Relaxed structures: Zr2Au4Zn3

In Zr2Au4Zn3, every Zn atom was replaced by Mg, Ga, Ag or Cd. Each began in the structure of Zr2Au4Zn3, and the atoms and the lattice relaxed within its symmetry.

Zr2Au4Zn3 (C2/m), unstable to distortion according to a learned potential, relaxed in PBEsol:
{"group": "C2/m", "cell": {"a": 8.248, "b": 4.494, "c": 8.442, "beta": 100.14}, "sites": [["Au", "4i", 0.0556, 0, 0.3551], ["Au", "4i", 0.1511, 0.5, 0.9134], ["Zn", "2a", 0, 0, 0], ["Zn", "4i", 0.1245, 0.5, 0.5958], ["Zr", "4i", 0.1985, 0.5, 0.2464]]}

Zr2Au4Zn3 (C2/m), unstable to distortion according to a learned potential, relaxed in HSE06:
{"group": "C2/m", "cell": {"a": 8.27, "b": 4.555, "c": 8.537, "beta": 98.88}, "sites": [["Au", "4i", 0.0531, 0, 0.3523], ["Au", "4i", 0.1529, 0.5, 0.9116], ["Zn", "2a", 0, 0, 0], ["Zn", "4i", 0.1267, 0.5, 0.5933], ["Zr", "4i", 0.1964, 0.5, 0.2419]]}

Zr2Au4Mg3 (P-3m1), unstable to distortion according to a learned potential, relaxed in PBEsol:
{"group": "P-3m1", "cell": {"a": 4.645, "c": 9.025}, "sites": [["Au", "2c", 0, 0, 0.3423], ["Au", "2d", "1/3", "2/3", 0.0963], ["Mg", "1a", 0, 0, 0], ["Mg", "2d", "1/3", "2/3", 0.4228], ["Zr", "2d", "1/3", "2/3", 0.7845]]}

Zr2Au4Mg3 (started in P-3m1), unstable to distortion according to a learned potential, relaxed in HSE06:
{"group": "C2/m", "cell": {"a": 8.103, "b": 4.678, "c": 9.093, "beta": 90.01}, "sites": [["Au", "4i", 0, 0, 0.3429], ["Au", "4i", 0.1667, 0.5, 0.905], ["Mg", "2a", 0, 0, 0], ["Mg", "4i", 0.1667, 0.5, 0.5782], ["Zr", "4i", 0.1667, 0.5, 0.2153]]}

Zr2Au4Ga3 (started in C2/m), relaxed in PBEsol (doubtful: it relaxed to a cell whose proportions differ from the given one's by over 8%):
{"group": "R-3m", "cell": {"a": 4.322, "c": 29.731}, "sites": [["Au", "6c", 0, 0, 0.1412], ["Au", "6c", 0, 0, 0.362], ["Ga", "3a", 0, 0, 0], ["Ga", "6c", 0, 0, 0.4533], ["Zr", "6c", 0, 0, 0.2596]]}

Zr2Au4Ga3 (C2/m), relaxed in HSE06:
{"group": "C2/m", "cell": {"a": 7.539, "b": 4.349, "c": 10.311, "beta": 104.1}, "sites": [["Au", "4i", 0.1377, 0.5, 0.9126], ["Au", "4i", 0.1412, 0, 0.4236], ["Ga", "2a", 0, 0, 0], ["Ga", "4i", 0.0467, 0.5, 0.6395], ["Zr", "4i", 0.2396, 0.5, 0.2198]]}

Zr2Au4Ag3 (C2/m), relaxed in PBEsol:
{"group": "C2/m", "cell": {"a": 8.914, "b": 4.194, "c": 8.76, "beta": 103.87}, "sites": [["Ag", "2a", 0, 0, 0], ["Ag", "4i", 0.1646, 0.5, 0.5556], ["Au", "4i", 0.0092, 0, 0.335], ["Au", "4i", 0.159, 0.5, 0.8857], ["Zr", "4i", 0.1756, 0.5, 0.2221]]}

Zr2Au4Ag3 (C2/m), relaxed in HSE06:
{"group": "C2/m", "cell": {"a": 8.965, "b": 4.241, "c": 8.866, "beta": 103.02}, "sites": [["Ag", "2a", 0, 0, 0], ["Ag", "4i", 0.1649, 0.5, 0.5561], ["Au", "4i", 0.0096, 0, 0.3339], ["Au", "4i", 0.1579, 0.5, 0.8849], ["Zr", "4i", 0.1764, 0.5, 0.2209]]}

Zr2Au4Cd3 (started in C2/m), relaxed in PBEsol (doubtful: it relaxed to a cell whose proportions differ from the given one's by over 8%):
{"group": "P-3m1", "cell": {"a": 4.695, "c": 8.882}, "sites": [["Au", "2c", 0, 0, 0.3384], ["Au", "2d", "1/3", "2/3", 0.8954], ["Cd", "1a", 0, 0, 0], ["Cd", "2d", "1/3", "2/3", 0.5699], ["Zr", "2d", "1/3", "2/3", 0.2153]]}

Zr2Au4Cd3 (started in C2/m), relaxed in HSE06:
{"group": "P-3m1", "cell": {"a": 4.741, "c": 8.975}, "sites": [["Au", "2c", 0, 0, 0.338], ["Au", "2d", "1/3", "2/3", 0.8966], ["Cd", "1a", 0, 0, 0], ["Cd", "2d", "1/3", "2/3", 0.5716], ["Zr", "2d", "1/3", "2/3", 0.2147]]}

Zr2Au4Mg3 (C2/m), held on the lattice of Zr2Au4Zn3, relaxed in r2SCAN:
{"group": "C2/m", "cell": {"a": 8.26, "b": 4.53, "c": 8.558, "beta": 99.72}, "sites": [["Au", "4i", 0.0261, 0, 0.3436], ["Au", "4i", 0.1621, 0.5, 0.8959], ["Mg", "2a", 0, 0, 0], ["Mg", "4i", 0.1526, 0.5, 0.5746], ["Zr", "4i", 0.1779, 0.5, 0.2201]]}

Zr2Au4Mg3 (C2/m), held on the lattice of Zr2Au4Zn3, relaxed in PBEsol:
{"group": "C2/m", "cell": {"a": 8.248, "b": 4.494, "c": 8.442, "beta": 100.14}, "sites": [["Au", "4i", 0.0259, 0, 0.3423], ["Au", "4i", 0.1589, 0.5, 0.893], ["Mg", "2a", 0, 0, 0], ["Mg", "4i", 0.1532, 0.5, 0.572], ["Zr", "4i", 0.1802, 0.5, 0.2196]]}

Zr2Au4Mg3 (C2/m), held on the lattice of Zr2Au4Zn3, relaxed in HSE06:
{"group": "C2/m", "cell": {"a": 8.27, "b": 4.555, "c": 8.538, "beta": 98.86}, "sites": [["Au", "4i", 0.0264, 0, 0.3425], ["Au", "4i", 0.1611, 0.5, 0.8953], ["Mg", "2a", 0, 0, 0], ["Mg", "4i", 0.1521, 0.5, 0.5748], ["Zr", "4i", 0.1789, 0.5, 0.2198]]}
